Relaxed structures: Rh3CuAl2

In Rh3CuAl2, a fraction x of the Cu atoms was replaced by Ni. Every composition used one cell of 12 atoms with 2 of these sites, and the atoms and the lattice relaxed.

Rh3CuAl2 (P4/mmm), relaxed in PBEsol (VASP):
{"group": "P4/mmm", "cell": {"a": 2.962, "c": 8.843}, "sites": [["Al", "2h", 0.5, 0.5, 0.1729], ["Cu", "1d", 0.5, 0.5, 0.5], ["Rh", "1a", 0, 0, 0], ["Rh", "2g", 0, 0, 0.3314]]}

Rh3NiAl2 (P4/mmm), spin-polarized, relaxed in r2SCAN (VASP):
{"group": "P4/mmm", "cell": {"a": 2.97, "c": 8.842}, "sites": [["Al", "2h", 0.5, 0.5, 0.172], ["Ni", "1d", 0.5, 0.5, 0.5], ["Rh", "1a", 0, 0, 0], ["Rh", "2g", 0, 0, 0.334]]}

Rh3NiAl2 (P4/mmm), spin-polarized, relaxed in PBEsol (VASP):
{"group": "P4/mmm", "cell": {"a": 2.968, "c": 8.747}, "sites": [["Al", "2h", 0.5, 0.5, 0.1734], ["Ni", "1d", 0.5, 0.5, 0.5], ["Rh", "1a", 0, 0, 0], ["Rh", "2g", 0, 0, 0.3367]]}
